Relaxed structures: Ba2Zn3As2O2

Biaxial strain was applied to Ba2Zn3As2O2 in the (100) plane. Positive strain is tensile. Indices refer to the conventional cell of the ordered crystal (I4/mmm). The atoms and the rest of the lattice relaxed, so that the only stress is the imposed one.

Ba2Zn3As2O2 (I4/mmm), unstable to distortion according to a learned potential, relaxed in PBEsol (Quantum ESPRESSO):
{"group": "I4/mmm", "cell": {"a": 4.15, "c": 19.52}, "sites": [["As", "4e", 0, 0, 0.1735], ["Ba", "4e", 0, 0, 0.4103], ["O", "4c", 0, 0.5, 0], ["Zn", "2a", 0, 0, 0], ["Zn", "4d", 0, 0.5, 0.25]]}

Ba2Zn3As2O2 (I4/mmm), -3% biaxial strain in the (100) plane, relaxed in PBEsol (Quantum ESPRESSO):
{"group": "Immm", "cell": {"a": 4.025, "b": 4.252, "c": 18.935}, "sites": [["As", "4i", 0, 0, 0.1722], ["Ba", "4i", 0, 0, 0.409], ["O", "2b", 0, 0.5, 0.5], ["O", "2d", 0, 0.5, 0], ["Zn", "2a", 0, 0, 0], ["Zn", "4j", 0, 0.5, 0.2493]]}

Ba2Zn3As2O2 (I4/mmm), -1.5% biaxial strain in the (100) plane, relaxed in PBEsol (Quantum ESPRESSO):
{"group": "Immm", "cell": {"a": 4.088, "b": 4.194, "c": 19.228}, "sites": [["As", "4i", 0, 0, 0.1728], ["Ba", "4i", 0, 0, 0.4097], ["O", "2b", 0, 0.5, 0.5], ["O", "2d", 0, 0.5, 0], ["Zn", "2a", 0, 0, 0], ["Zn", "4j", 0, 0.5, 0.2498]]}

Ba2Zn3As2O2 (I4/mmm), +1.5% biaxial strain in the (100) plane, relaxed in PBEsol (Quantum ESPRESSO):
{"group": "Immm", "cell": {"a": 4.108, "b": 4.212, "c": 19.813}, "sites": [["As", "4i", 0, 0, 0.1742], ["Ba", "4i", 0, 0, 0.4109], ["O", "2b", 0, 0.5, 0.5], ["O", "2d", 0, 0.5, 0], ["Zn", "2a", 0, 0, 0], ["Zn", "4j", 0, 0.5, 0.2499]]}

Ba2Zn3As2O2 (I4/mmm), +3% biaxial strain in the (100) plane, relaxed in PBEsol (Quantum ESPRESSO):
{"group": "Immm", "cell": {"a": 4.07, "b": 4.274, "c": 20.106}, "sites": [["As", "4i", 0, 0, 0.1749], ["Ba", "4i", 0, 0, 0.4115], ["O", "2b", 0, 0.5, 0.5], ["O", "2d", 0, 0.5, 0], ["Zn", "2a", 0, 0, 0], ["Zn", "4j", 0, 0.5, 0.2498]]}

Ba2Zn3As2O2 (I4/mmm), +3% biaxial strain in the (100) plane, other dimensions held, relaxed in PBEsol (Quantum ESPRESSO):
{"group": "Immm", "cell": {"a": 4.15, "b": 4.274, "c": 20.106}, "sites": [["As", "4i", 0, 0, 0.1753], ["Ba", "4i", 0, 0, 0.4119], ["O", "2b", 0, 0.5, 0.5], ["O", "2d", 0, 0.5, 0], ["Zn", "2a", 0, 0, 0], ["Zn", "4j", 0, 0.5, 0.25]]}
